Relaxed structures: BSe

Hydrostatic pressure was applied to BSe. The atoms and the lattice relaxed at each pressure.

BSe (R-3m), relaxed in HSE06+D3 (VASP):
{"group": "R-3m", "cell": {"a": 3.234, "c": 21.72}, "sites": [["B", "6c", 0, 0, 0.0388], ["Se", "6c", 0, 0, 0.2526]]}

BSe (R-3m), relaxed in rev-vdW-DF2 (VASP):
{"group": "R-3m", "cell": {"a": 3.268, "c": 21.113}, "sites": [["B", "6c", 0, 0, 0.0398], ["Se", "6c", 0, 0, 0.2493]]}

BSe (R-3m), relaxed in r2SCAN+D4 (VASP):
{"group": "R-3m", "cell": {"a": 3.253, "c": 21.343}, "sites": [["B", "6c", 0, 0, 0.0394], ["Se", "6c", 0, 0, 0.2509]]}

BSe (R-3m), at 1 GPa, relaxed in HSE06+D3 (VASP):
{"group": "R-3m", "cell": {"a": 3.225, "c": 21.019}, "sites": [["B", "6c", 0, 0, 0.04], ["Se", "6c", 0, 0, 0.25]]}

BSe (R-3m), at 1 GPa, relaxed in rev-vdW-DF2 (VASP):
{"group": "R-3m", "cell": {"a": 3.258, "c": 20.672}, "sites": [["B", "6c", 0, 0, 0.0405], ["Se", "6c", 0, 0, 0.2476]]}

BSe (R-3m), at 1 GPa, relaxed in r2SCAN+D4 (VASP):
{"group": "R-3m", "cell": {"a": 3.244, "c": 20.839}, "sites": [["B", "6c", 0, 0, 0.0403], ["Se", "6c", 0, 0, 0.249]]}

BSe (R-3m), at 2 GPa, relaxed in HSE06+D3 (VASP):
{"group": "R-3m", "cell": {"a": 3.217, "c": 20.605}, "sites": [["B", "6c", 0, 0, 0.0407], ["Se", "6c", 0, 0, 0.2485]]}

BSe (R-3m), at 2 GPa, relaxed in rev-vdW-DF2 (VASP):
{"group": "R-3m", "cell": {"a": 3.249, "c": 20.367}, "sites": [["B", "6c", 0, 0, 0.0411], ["Se", "6c", 0, 0, 0.2465]]}

BSe (R-3m), at 2 GPa, relaxed in r2SCAN+D3(BJ) (VASP):
{"group": "R-3m", "cell": {"a": 3.234, "c": 20.43}, "sites": [["B", "6c", 0, 0, 0.041], ["Se", "6c", 0, 0, 0.2475]]}

BSe (R-3m), at 2 GPa, relaxed in r2SCAN+D4 (VASP):
{"group": "R-3m", "cell": {"a": 3.236, "c": 20.506}, "sites": [["B", "6c", 0, 0, 0.0409], ["Se", "6c", 0, 0, 0.2478]]}

BSe (R-3m), at 3 GPa, relaxed in HSE06+D3 (VASP):
{"group": "R-3m", "cell": {"a": 3.209, "c": 20.293}, "sites": [["B", "6c", 0, 0, 0.0413], ["Se", "6c", 0, 0, 0.2473]]}

BSe (R-3m), at 3 GPa, relaxed in rev-vdW-DF2 (VASP):
{"group": "R-3m", "cell": {"a": 3.241, "c": 20.125}, "sites": [["B", "6c", 0, 0, 0.0415], ["Se", "6c", 0, 0, 0.2456]]}

BSe (R-3m), at 3 GPa, relaxed in r2SCAN+D3(BJ) (VASP):
{"group": "R-3m", "cell": {"a": 3.226, "c": 20.179}, "sites": [["B", "6c", 0, 0, 0.0414], ["Se", "6c", 0, 0, 0.2466]]}

BSe (R-3m), at 3 GPa, relaxed in r2SCAN+D4 (VASP):
{"group": "R-3m", "cell": {"a": 3.228, "c": 20.243}, "sites": [["B", "6c", 0, 0, 0.0413], ["Se", "6c", 0, 0, 0.2468]]}

BSe (R-3m), at 4 GPa, relaxed in HSE06+D3 (VASP):
{"group": "R-3m", "cell": {"a": 3.201, "c": 20.056}, "sites": [["B", "6c", 0, 0, 0.0417], ["Se", "6c", 0, 0, 0.2464]]}

BSe (R-3m), at 4 GPa, relaxed in rev-vdW-DF2 (VASP):
{"group": "R-3m", "cell": {"a": 3.233, "c": 19.921}, "sites": [["B", "6c", 0, 0, 0.0419], ["Se", "6c", 0, 0, 0.2448]]}

BSe (R-3m), at 4 GPa, relaxed in r2SCAN+D3(BJ) (VASP):
{"group": "R-3m", "cell": {"a": 3.218, "c": 19.98}, "sites": [["B", "6c", 0, 0, 0.0418], ["Se", "6c", 0, 0, 0.2458]]}

BSe (R-3m), at 4 GPa, relaxed in r2SCAN+D4 (VASP):
{"group": "R-3m", "cell": {"a": 3.221, "c": 20.036}, "sites": [["B", "6c", 0, 0, 0.0417], ["Se", "6c", 0, 0, 0.246]]}
